Ho2Ni3Ga9 (Cmcm)

The starting structure is that of Lu2Co3Ga9 (Cmcm), with Lu replaced by Ho, and Co replaced by Ni.

VASP relaxed the atoms and the lattice in PBE, with PBE PAW potentials (Ni_pv, Ga_d, Ho_3), a 520 eV cutoff, Gaussian smearing of 0.1 eV and 4×4×3 k-points along the computed cell's own vectors. The spins are collinear and spin–orbit coupling is left out, so no moment has an orbital part. An atom's moment is the part within a sphere round it, so the atoms' moments needn't add up to the cell's.

Computing times, on virtual CPUs of a shared Intel Xeon server
Method | k-points | Work | Runs | Total CPU time
PBE (VASP) | 4×4×3 | 1 cell of 28 atoms, relaxed | 4 | 6.1 h
A total includes any relaxation, mostly from another method's geometry, and further runs for band edges, spin states, other properties or references, whose cells and meshes can differ.

The 4f electrons of Ho are frozen in the core, as in Ho³⁺, so no computed moment includes theirs. By Hund's rules the free ion has 10 μB, from spin and orbit together, and a crystal's field can lower that. The PBE formation energy is against the pure elements, each relaxed by the same method, and has no fitted corrections. In a test on known compounds, such values lay typically 0.05 eV per atom from measured enthalpies, and over 0.18 in one case of ten. It doesn't show whether the crystal is stable against other compounds.

The crystal is orthorhombic, Cmcm (No. 63), with a = 12.834 Å, b = 7.444 Å, c = 9.439 Å. These and the sites are of the conventional cell, and the computed one has 28 atoms.

Element | Site | Position | Spin moment in PBE, without the 4f electrons of Ho (μB)
Ni | 4a | 0, 0, 0 | 0.00
Ni | 8e | 0.3306, 0, 0 | 0.00
Ga | 16h | 0.3325, 0.3338, 0.0699 | 0.00
Ga | 8f | 0, 0.3332, 0.0618 | 0.00
Ga | 4c | 0, 0.1222, 3/4 | 0.00
Ga | 8g | 0.3931, 0.0590, 1/4 | 0.00
Ho | 8g | 0.1639, 0.1686, 1/4 | 0.00

Property | Method and value
Net spin moment of the 28-atom cell, without the 4f electrons of Ho | PBE gives 0.00 μB
Formation energy | PBE gives −0.489 eV/atom
Volume | PBE gives 16.10 Å³ per atom

In PBE the state given has no atom with a moment of 0.1 μB or more, and no gap or one of under 0.1 eV. Its spins started with sizes of 1.5 μB on Ni. The crystal was first relaxed from a start with parallel spins, and two other patterns of signs were then tried at that geometry. Both ended with much the same moments as the first. An order that wasn't tried may lie lower. The relaxation kept the symmetry of the atoms and their starting spins. Any distortions of under 0.02 Å were then averaged out.